Relaxed structures: Ca2PF

Films of Ca2PF were cut with (010) or (100) faces. Each has the bulk's composition, and bare surfaces. Indices refer to the conventional cell of the ordered crystal (Pmmn). The in-plane lattice was held at the bulk's, and all atoms relaxed.

Ca2PF (Pmmn), relaxed in r2SCAN (VASP):
{"group": "Pmmn", "origin": 2, "cell": {"a": 3.889, "b": 4.287, "c": 10.225}, "sites": [["Ca", "2a", 0.25, 0.25, 0.8888], ["Ca", "2b", 0.25, 0.75, 0.615], ["F", "2a", 0.25, 0.25, 0.5288], ["P", "2a", 0.25, 0.25, 0.177]]}

Ca2PF (Pmmn), relaxed in optB88-vdW (SIESTA):
{"group": "Pmmn", "origin": 2, "cell": {"a": 3.895, "b": 4.29, "c": 10.236}, "sites": [["Ca", "2a", 0.25, 0.25, 0.8893], ["Ca", "2b", 0.25, 0.75, 0.6155], ["F", "2a", 0.25, 0.25, 0.5296], ["P", "2a", 0.25, 0.25, 0.1767]]}

The (010) surface of Ca2PF (Pmmn), 10.6 Å film, relaxed in r2SCAN (VASP):
20
Lattice="10.2269 0 0 0 3.8895 0 0 0 21.4833" pbc="T T F"
F 5.266 0 6.405
Ca 3.807 1.945 6.353
P 1.82 0 6.641
Ca 9.351 0 6.714
Ca 6.163 0 8.468
P 8.391 1.945 8.528
F 4.796 1.945 8.571
Ca 1.267 1.945 8.662
P 1.819 0 10.742
F 5.456 0 10.742
Ca 9.067 0 10.742
Ca 3.986 1.945 10.742
Ca 1.267 1.945 12.821
F 4.796 1.945 12.912
Ca 6.163 0 13.015
P 8.391 1.945 12.955
P 1.82 0 14.843
Ca 9.351 0 14.77
F 5.266 0 15.078
Ca 3.807 1.945 15.131

The (010) surface of Ca2PF (Pmmn), 10.6 Å film, relaxed in PBEsol (VASP):
20
Lattice="10.1759 0 0 0 3.8513 0 0 0 21.4833" pbc="T T F"
F 5.231 0 6.443
Ca 3.796 1.926 6.401
P 1.806 0 6.679
Ca 9.298 0 6.737
Ca 6.145 0 8.485
F 4.784 1.926 8.591
P 8.358 1.926 8.551
Ca 1.245 1.926 8.688
P 1.803 0 10.742
F 5.424 0 10.742
Ca 9.022 0 10.742
Ca 3.965 1.926 10.742
Ca 1.245 1.926 12.795
F 4.784 1.926 12.893
P 8.358 1.926 12.932
Ca 6.145 0 12.998
Ca 9.298 0 14.746
P 1.806 0 14.805
F 5.231 0 15.04
Ca 3.796 1.926 15.082

The (010) surface of Ca2PF (Pmmn), 10.6 Å film, relaxed in optB88-vdW (SIESTA):
20
Lattice="10.2359 0 0 0 3.8952 0 0 0 21.4833" pbc="T T F"
F 5.292 0 6.394
Ca 3.814 1.948 6.368
P 1.812 0 6.614
Ca 9.347 0 6.71
Ca 6.175 0 8.469
P 8.399 1.948 8.538
F 4.791 1.948 8.571
Ca 1.259 1.948 8.654
P 1.822 0 10.742
F 5.471 0 10.742
Ca 9.087 0 10.742
Ca 3.98 1.948 10.742
Ca 1.259 1.948 12.829
F 4.791 1.948 12.912
P 8.399 1.948 12.945
Ca 6.175 0 13.014
Ca 9.347 0 14.773
P 1.812 0 14.869
F 5.292 0 15.089
Ca 3.814 1.948 15.115

The (100) surface of Ca2PF (Pmmn), 9.6 Å film, relaxed in r2SCAN (VASP):
20
Lattice="4.2866 0 0 0 10.2269 0 0 0 20.7031" pbc="T T F"
Ca 0 9.304 6.534
Ca 2.143 6.083 6.635
P 0 1.768 6.748
F 0 5.542 6.775
P 2.143 8.38 8.307
Ca 2.143 1.164 8.418
Ca 0 3.911 8.447
F 2.143 4.783 8.538
P 0 1.716 10.352
F 0 5.453 10.352
Ca 2.143 6.281 10.352
Ca 0 9.098 10.352
F 2.143 4.783 12.165
Ca 2.143 1.164 12.285
Ca 0 3.911 12.256
P 2.143 8.38 12.396
F 0 5.542 13.928
P 0 1.768 13.955
Ca 2.143 6.083 14.068
Ca 0 9.304 14.169

The (100) surface of Ca2PF (Pmmn), 9.6 Å film, relaxed in PBEsol (VASP):
20
Lattice="4.2423 0 0 0 10.1759 0 0 0 20.7031" pbc="T T F"
Ca 0 9.246 6.568
F 0 5.495 6.738
Ca 2.121 6.089 6.655
P 0 1.734 6.813
P 2.121 8.34 8.338
Ca 0 3.9 8.444
Ca 2.121 1.143 8.46
F 2.121 4.782 8.527
P 0 1.714 10.352
F 0 5.415 10.352
Ca 2.121 6.255 10.352
Ca 0 9.057 10.352
Ca 2.121 1.143 12.243
F 2.121 4.782 12.176
Ca 0 3.9 12.259
P 2.121 8.34 12.365
P 0 1.734 13.89
F 0 5.495 13.965
Ca 2.121 6.089 14.048
Ca 0 9.246 14.135

The (100) surface of Ca2PF (Pmmn), 9.6 Å film, relaxed in optB88-vdW (SIESTA):
20
Lattice="4.2902 0 0 0 10.2359 0 0 0 20.7031" pbc="T T F"
Ca 0 9.307 6.554
P 0 1.754 6.661
F 0 5.55 6.698
Ca 2.145 6.128 6.653
P 2.145 8.391 8.332
Ca 2.145 1.174 8.392
Ca 0 3.883 8.412
F 2.145 4.777 8.514
P 0 1.736 10.352
F 0 5.449 10.352
Ca 2.145 6.27 10.352
Ca 0 9.128 10.352
F 2.145 4.777 12.189
Ca 2.145 1.174 12.311
Ca 0 3.883 12.291
P 2.145 8.391 12.371
P 0 1.754 14.042
F 0 5.55 14.005
Ca 2.145 6.128 14.05
Ca 0 9.307 14.149
